Relaxed structures: SrCoNiP2

The Co and Ni atoms of SrCoNiP2 were arranged in different patterns on the sites that they share. All patterns used one cell of 15 atoms with 6 of these sites, and the atoms and the lattice relaxed.

SrCoNiP2 (F222), I-4m2 order, spin-polarized, relaxed in r2SCAN (VASP):
{"group": "F222", "cell": {"a": 5.378, "b": 5.379, "c": 11.514}, "sites": [["Co", "4d", 0.25, 0.25, 0.75], ["Ni", "4c", 0.25, 0.25, 0.25], ["P", "8g", 0, 0, 0.3506], ["Sr", "4a", 0, 0, 0]]}

SrCoNiP2 (F222), I-4m2 order, spin-polarized, relaxed in PBEsol (VASP):
{"group": "F222", "cell": {"a": 5.374, "b": 5.38, "c": 11.141}, "sites": [["Co", "4c", 0.25, 0.25, 0.25], ["Ni", "4d", 0.25, 0.25, 0.75], ["P", "8g", 0, 0, 0.3505], ["Sr", "4a", 0, 0, 0]]}

SrCoNiP2 (F222), F222 order, spin-polarized, relaxed in PBEsol (VASP):
{"group": "F222", "cell": {"a": 5.392, "b": 11.129, "c": 16.087}, "sites": [["Co", "4c", 0.25, 0.25, 0.25], ["Co", "8h", 0.25, 0.25, 0.0841], ["Ni", "4d", 0.25, 0.25, 0.75], ["Ni", "8h", 0.25, 0.25, 0.5822], ["P", "8f", 0, 0.1492, 0.5], ["P", "16k", 0.0051, 0.1492, 0.1666], ["Sr", "4a", 0, 0, 0], ["Sr", "8g", 0, 0, 0.3333]]}

SrCoNiP2 (C2), spin-polarized, relaxed in PBEsol (VASP):
{"group": "C2", "cell": {"a": 5.349, "b": 16.218, "c": 6.17, "beta": 115.66}, "sites": [["Co", "2b", 0, 0.0837, 0.5], ["Co", "2b", 0, 0.4167, 0.5], ["Co", "2b", 0, 0.5828, 0.5], ["Ni", "2b", 0, 0.2505, 0.5], ["Ni", "2b", 0, 0.7489, 0.5], ["Ni", "2b", 0, 0.9175, 0.5], ["P", "4c", 0.1478, 0.5009, 0.3006], ["P", "4c", 0.149, 0.1647, 0.2977], ["P", "4c", 0.1495, 0.8344, 0.2956], ["Sr", "2a", 0, 0.3331, 0], ["Sr", "2a", 0, 0.6674, 0], ["Sr", "2a", 0, 0.9996, 0]]}
